Relaxed structures: W2S2SeTe

In W2S2SeTe, one Te atom in 8 (site 1 of 2) was replaced by Sb or Po. All runs used one cell of 48 atoms, in which the atoms and the lattice relaxed.

Sb substituting for Te (site 1 of 2) in W2S2SeTe (P3m1), 1 in 8, relaxed in r2SCAN+rVV10:
{"group": "P3m1", "cell": {"a": 6.539, "c": 26.377}, "sites": [["S", "1a", 0, 0, 0.1781], ["S", "1a", 0, 0, 0.2942], ["S", "1b", "1/3", "2/3", 0.0603], ["S", "1b", "1/3", "2/3", 0.9443], ["S", "3d", 0, 0.5, 0.1782], ["S", "3d", 0.3333, 0.1666, 0.0603], ["S", "3d", 0.3334, 0.1667, 0.9443], ["S", "3d", 0.5, 0, 0.2942], ["Sb", "1a", 0, 0, 0.6682], ["Se", "1b", "1/3", "2/3", 0.4146], ["Se", "1b", "1/3", "2/3", 0.5417], ["Se", "3d", 0.3331, 0.1666, 0.4146], ["Se", "3d", 0.3336, 0.1668, 0.5417], ["Te", "1a", 0, 0, 0.8187], ["Te", "3d", 0.5001, 0.0002, 0.6724], ["Te", "3d", 0.5003, 0.0006, 0.8182], ["W", "1a", 0, 0, 0.0023], ["W", "1a", 0, 0, 0.4783], ["W", "1b", "1/3", "2/3", 0.2362], ["W", "1b", "1/3", "2/3", 0.745], ["W", "3d", 0, 0.5, 0.0023], ["W", "3d", 0.329, 0.1645, 0.7456], ["W", "3d", 0.3333, 0.1667, 0.2362], ["W", "3d", 0.5, 0.0001, 0.4781]]}

Sb substituting for Te (site 1 of 2) in W2S2SeTe (P3m1), 1 in 8, relaxed in rVV10:
{"group": "P3m1", "cell": {"a": 6.639, "c": 26.42}, "sites": [["S", "1a", 0, 0, 0.1773], ["S", "1a", 0, 0, 0.2945], ["S", "1b", "1/3", "2/3", 0.0616], ["S", "1b", "1/3", "2/3", 0.9442], ["S", "3d", 0, 0.5, 0.1773], ["S", "3d", 0.3333, 0.1667, 0.0616], ["S", "3d", 0.3334, 0.1667, 0.9442], ["S", "3d", 0.5, 0, 0.2946], ["Sb", "1a", 0, 0, 0.6668], ["Se", "1b", "1/3", "2/3", 0.4127], ["Se", "1b", "1/3", "2/3", 0.5422], ["Se", "3d", 0.3331, 0.1666, 0.4128], ["Se", "3d", 0.3337, 0.1668, 0.5422], ["Te", "1a", 0, 0, 0.8206], ["Te", "3d", 0.5003, 0.0005, 0.6717], ["Te", "3d", 0.5007, 0.0013, 0.8197], ["W", "1a", 0, 0, 0.0029], ["W", "1a", 0, 0, 0.4776], ["W", "1b", "1/3", "2/3", 0.2359], ["W", "1b", "1/3", "2/3", 0.7455], ["W", "3d", 0.0001, 0.5, 0.0029], ["W", "3d", 0.3281, 0.164, 0.746], ["W", "3d", 0.3333, 0.1667, 0.2359], ["W", "3d", 0.5, 0.0001, 0.4774]]}

Po substituting for Te (site 1 of 2) in W2S2SeTe (P3m1), 1 in 8, relaxed in r2SCAN+rVV10:
{"group": "P3m1", "cell": {"a": 6.575, "c": 26.279}, "sites": [["Po", "1a", 0, 0, 0.6675], ["S", "1a", 0, 0, 0.1782], ["S", "1a", 0, 0, 0.2942], ["S", "1b", "1/3", "2/3", 0.06], ["S", "1b", "1/3", "2/3", 0.9438], ["S", "3d", 0.0001, 0.5, 0.2942], ["S", "3d", 0.3333, 0.1667, 0.06], ["S", "3d", 0.3334, 0.1667, 0.9438], ["S", "3d", 0.5, 0, 0.1782], ["Se", "1b", "1/3", "2/3", 0.415], ["Se", "1b", "1/3", "2/3", 0.5422], ["Se", "3d", 0.3333, 0.1667, 0.4149], ["Se", "3d", 0.3337, 0.1669, 0.542], ["Te", "1a", 0, 0, 0.8182], ["Te", "3d", 0.5001, 0.0003, 0.8177], ["Te", "3d", 0.5003, 0.0006, 0.6733], ["W", "1a", 0, 0, 0.002], ["W", "1a", 0, 0, 0.4784], ["W", "1b", "1/3", "2/3", 0.2362], ["W", "1b", "1/3", "2/3", 0.7454], ["W", "3d", 0, 0.5, 0.002], ["W", "3d", 0.0003, 0.5001, 0.4785], ["W", "3d", 0.3314, 0.1657, 0.7456], ["W", "3d", 0.3333, 0.1667, 0.2362]]}

Po substituting for Te (site 1 of 2) in W2S2SeTe (P3m1), 1 in 8, relaxed in rVV10:
{"group": "P3m1", "cell": {"a": 6.674, "c": 26.35}, "sites": [["Po", "1a", 0, 0, 0.6662], ["S", "1a", 0, 0, 0.1772], ["S", "1a", 0, 0, 0.2944], ["S", "1b", "1/3", "2/3", 0.0614], ["S", "1b", "1/3", "2/3", 0.9439], ["S", "3d", 0, 0.5, 0.1772], ["S", "3d", 0.3333, 0.1666, 0.944], ["S", "3d", 0.3334, 0.1667, 0.0613], ["S", "3d", 0.5, 0, 0.2944], ["Se", "1b", "1/3", "2/3", 0.413], ["Se", "1b", "1/3", "2/3", 0.5425], ["Se", "3d", 0.3332, 0.1666, 0.4131], ["Se", "3d", 0.3337, 0.1669, 0.5423], ["Te", "1a", 0, 0, 0.82], ["Te", "3d", 0.5001, 0.0002, 0.8193], ["Te", "3d", 0.5002, 0.0003, 0.6727], ["W", "1a", 0, 0, 0.0027], ["W", "1a", 0, 0, 0.4777], ["W", "1b", "1/3", "2/3", 0.2358], ["W", "1b", "1/3", "2/3", 0.7459], ["W", "3d", 0, 0.5, 0.0027], ["W", "3d", 0.0003, 0.5002, 0.4777], ["W", "3d", 0.3308, 0.1654, 0.746], ["W", "3d", 0.3333, 0.1667, 0.2358]]}
